Relaxed structures: YVO3

In YVO3, one O atom in 24 (5-fold site) was replaced by P, Cl or Se. All runs used one cell of 40 atoms, in which the atoms and the lattice relaxed.

P substituting for O (5-fold site) in YVO3 (Pnma), 1 in 24, spin-polarized, relaxed in r2SCAN:
40
Lattice="-5.6399 -0.0155 -5.255 5.7553 -0.0096 -5.3782 0.0537 -7.6364 -5.3348" pbc="T T T"
O -0.969 -7.217 -14.363
Y 0.509 -5.833 -13.395
V 2.961 -7.617 -13.325
O -0.182 -5.783 -11.213
V 0.12 -7.621 -10.667
Y 3.332 -5.705 -10.574
V 0.036 -3.795 -10.571
Y -2.35 -5.773 -10.541
O 0.356 -1.887 -9.965
O 1.869 -7.235 -9.655
O -3.817 -4.265 -9.667
O -3.826 -7.251 -9.596
O 1.782 -4.332 -9.496
O 4.585 -4.297 -9.058
O -0.989 -7.274 -9.025
O -0.979 -4.358 -8.979
O -2.386 -1.923 -8.644
O 3.102 -1.91 -8.552
Y 0.512 -5.786 -8.039
V 2.935 -3.864 -7.986
V -2.635 -3.832 -8.049
Y -0.269 -1.9 -7.828
O -2.932 -5.783 -7.415
O 2.686 -5.8 -7.408
O 1.235 -3.377 -6.967
O 1.146 -0.358 -6.96
P -4.463 -3.444 -6.941
O -1.681 -0.445 -6.361
O 3.986 -0.446 -6.395
O -1.547 -3.375 -6.349
O 3.952 -3.434 -6.335
O -0.176 -5.723 -5.875
Y 2.496 -1.913 -5.474
V 5.73 -0.028 -5.369
V 0.079 -3.834 -5.319
Y -3.134 -1.792 -5.31
O 0.265 -1.907 -4.791
Y -0.51 -1.7 -2.667
V 2.886 -0.032 -2.728
O 1.065 -0.375 -1.633

P substituting for O (5-fold site) in YVO3 (Pnma), 1 in 24, spin-polarized, relaxed in PBEsol:
40
Lattice="-5.6066 -0.0102 -5.2106 5.7007 -0.0305 -5.3105 0.0606 -7.5766 -5.2896" pbc="T T T"
O -1.019 -7.156 -14.225
Y 0.512 -5.803 -13.27
V 2.928 -7.589 -13.197
O -0.149 -5.728 -11.1
V 0.125 -7.565 -10.557
Y 3.288 -5.651 -10.48
V 0.014 -3.754 -10.469
Y -2.314 -5.731 -10.433
O 0.325 -1.907 -9.844
O 1.807 -7.203 -9.567
O -3.771 -4.241 -9.575
O -3.836 -7.195 -9.528
O 1.76 -4.306 -9.423
O 4.576 -4.236 -8.98
O -1.019 -7.211 -8.924
O -0.973 -4.334 -8.873
O -2.38 -1.926 -8.556
O 3.032 -1.938 -8.431
Y 0.519 -5.732 -7.962
V -2.631 -3.807 -7.979
V 2.921 -3.844 -7.901
Y -0.291 -1.912 -7.712
O -2.905 -5.727 -7.368
O 2.7 -5.734 -7.348
P -4.453 -3.403 -6.905
O 1.195 -3.408 -6.878
O 1.156 -0.372 -6.911
O -1.581 -3.352 -6.28
O 3.977 -0.459 -6.309
O -1.642 -0.432 -6.284
O 3.926 -3.444 -6.233
O -0.187 -5.688 -5.829
Y 2.462 -1.925 -5.411
Y -3.13 -1.796 -5.275
V 5.673 -0.046 -5.309
V 0.072 -3.822 -5.248
O 0.257 -1.9 -4.757
Y -0.51 -1.678 -2.656
V 2.859 -0.037 -2.699
O 1.107 -0.375 -1.629

Cl substituting for O (5-fold site) in YVO3 (Pnma), 1 in 24, spin-polarized, relaxed in r2SCAN:
40
Lattice="-5.7023 -0.0112 -5.2649 5.7852 -0.0403 -5.3525 0.061 -7.6065 -5.3457" pbc="T T T"
O -0.984 -7.273 -14.347
Y 0.5 -5.874 -13.455
V 2.944 -7.584 -13.299
O -0.128 -5.72 -11.255
V 0.127 -7.579 -10.678
Y -2.355 -5.76 -10.585
V 0.073 -0.086 -10.61
Y 3.375 -5.741 -10.534
V -0.003 -3.843 -10.474
O 0.386 -1.951 -9.999
O 1.825 -7.24 -9.672
O -3.853 -7.216 -9.613
O -3.83 -4.319 -9.611
O 1.87 -4.272 -9.599
O 4.712 -4.334 -9.07
O -1.017 -7.153 -8.976
O -0.944 -4.301 -8.909
O -2.465 -1.987 -8.617
O 3.133 -1.925 -8.541
V -2.635 -3.882 -8.06
Y 0.553 -5.745 -8.017
V 2.968 -3.858 -7.978
V -2.804 -0.083 -7.978
Y -0.314 -1.925 -7.83
O 2.734 -5.749 -7.441
O -3.064 -5.71 -7.346
Cl -4.624 -3.332 -7.075
O 1.134 -0.439 -7.002
O 1.157 -3.434 -6.939
O 3.973 -0.463 -6.357
O 3.964 -3.452 -6.3
O -1.72 -3.378 -6.333
O -1.685 -0.426 -6.29
O -0.212 -5.721 -5.911
Y 2.479 -1.953 -5.461
V 0.044 -3.834 -5.306
Y -3.164 -1.828 -5.3
O 0.249 -1.914 -4.77
Y -0.537 -1.55 -2.704
O 1.101 -0.375 -1.639

Cl substituting for O (5-fold site) in YVO3 (Pnma), 1 in 24, spin-polarized, relaxed in PBEsol:
40
Lattice="-5.651 -0.0082 -5.2179 5.7022 -0.0382 -5.2711 0.0455 -7.5789 -5.2775" pbc="T T T"
O -1.035 -7.235 -14.147
Y 0.459 -5.822 -13.309
V 2.867 -7.554 -13.128
O -0.163 -5.69 -11.127
V 0.094 -7.554 -10.541
Y -2.357 -5.742 -10.465
V 0.038 -0.078 -10.491
Y 3.311 -5.72 -10.387
V -0.018 -3.832 -10.355
O 0.32 -1.942 -9.872
O -3.873 -7.192 -9.528
O 1.786 -7.209 -9.534
O -3.849 -4.289 -9.514
O 1.789 -4.254 -9.498
O -1.056 -7.149 -8.884
O 4.587 -4.279 -8.928
O -0.976 -4.321 -8.81
O -2.472 -1.963 -8.504
O 3.034 -1.913 -8.405
V -2.604 -3.891 -7.963
Y 0.538 -5.742 -7.926
V 2.916 -3.835 -7.869
V -2.797 -0.084 -7.886
Y -0.34 -1.904 -7.718
O 2.7 -5.745 -7.358
O -3.055 -5.679 -7.253
Cl -4.573 -3.313 -7.009
O 1.164 -3.413 -6.875
O 1.118 -0.406 -6.894
O -1.674 -3.354 -6.257
O 3.947 -0.441 -6.25
O 3.942 -3.444 -6.201
O -1.696 -0.424 -6.226
O -0.204 -5.703 -5.823
Y 2.445 -1.941 -5.381
V 0.041 -3.818 -5.243
Y -3.159 -1.819 -5.239
O 0.242 -1.9 -4.714
Y -0.554 -1.579 -2.666
O 1.103 -0.38 -1.641

Se substituting for O (5-fold site) in YVO3 (Pnma), 1 in 24, spin-polarized, relaxed in r2SCAN:
40
Lattice="-5.6361 0.0091 -5.2515 5.7973 -0.0017 -5.4232 0.0882 -7.6438 -5.332" pbc="T T T"
O -0.888 -7.229 -14.383
Y 0.576 -5.818 -13.455
V 3.007 -7.585 -13.354
O -0.076 -5.733 -11.227
V 0.196 -7.595 -10.708
V 0.133 -0.019 -10.657
Y -2.291 -5.768 -10.583
Y 3.398 -5.73 -10.578
V 0.103 -3.821 -10.52
O 0.395 -1.895 -10.03
O 1.935 -7.247 -9.675
O -3.76 -4.278 -9.657
O -3.785 -7.237 -9.595
O 1.822 -4.306 -9.572
O -0.953 -7.21 -9.053
O 4.617 -4.33 -9.121
O -0.922 -4.372 -8.944
O -2.34 -1.911 -8.652
O 3.146 -1.886 -8.606
Y 0.589 -5.769 -8
V -2.503 -3.893 -8.048
V 3.018 -3.855 -8.012
Y -0.23 -1.884 -7.856
O 2.77 -5.801 -7.456
O -2.947 -5.772 -7.355
Se -4.528 -3.314 -7.069
O 1.265 -3.394 -6.996
O 1.163 -0.33 -7.012
O -1.667 -0.404 -6.365
O 4.003 -0.446 -6.429
O 4 -3.499 -6.312
O -1.561 -3.366 -6.347
O -0.163 -5.733 -5.856
Y 2.546 -1.947 -5.48
V 0.099 -3.835 -5.308
Y -3.113 -1.762 -5.316
O 0.288 -1.883 -4.834
V 2.91 -0.043 -2.757
Y -0.526 -1.539 -2.735
O 1.062 -0.291 -1.645

Se substituting for O (5-fold site) in YVO3 (Pnma), 1 in 24, spin-polarized, relaxed in PBEsol:
40
Lattice="-5.6066 0.0097 -5.2167 5.7215 -0.0303 -5.3386 0.0844 -7.6052 -5.292" pbc="T T T"
O -0.965 -7.222 -14.233
Y 0.543 -5.818 -13.345
V 2.938 -7.58 -13.215
O -0.083 -5.717 -11.149
V 0.172 -7.562 -10.604
Y -2.289 -5.733 -10.498
Y 3.343 -5.736 -10.458
V 0.093 -0.052 -10.542
V 0.068 -3.831 -10.388
O 0.375 -1.917 -9.887
O 1.831 -7.247 -9.574
O -3.77 -4.294 -9.562
O -3.809 -7.209 -9.531
O 1.813 -4.294 -9.492
O 4.585 -4.318 -9.053
O -1.004 -7.108 -8.952
O -0.932 -4.294 -8.86
O -2.38 -1.95 -8.553
O 3.092 -1.924 -8.47
V -2.53 -3.903 -7.958
Y 0.587 -5.712 -7.926
V 2.998 -3.85 -7.924
Y -0.276 -1.907 -7.745
O 2.767 -5.761 -7.413
O -2.939 -5.717 -7.301
Se -4.557 -3.286 -7.045
O 1.209 -3.439 -6.91
O 1.164 -0.374 -6.945
O -1.593 -3.365 -6.287
O -1.648 -0.412 -6.278
O 3.979 -0.448 -6.323
O 3.929 -3.526 -6.21
O -0.181 -5.72 -5.827
Y 2.494 -1.972 -5.418
Y -3.122 -1.794 -5.265
V 0.073 -3.839 -5.246
O 0.261 -1.894 -4.806
Y -0.506 -1.466 -2.744
V 2.866 -0.066 -2.711
O 1.111 -0.287 -1.634
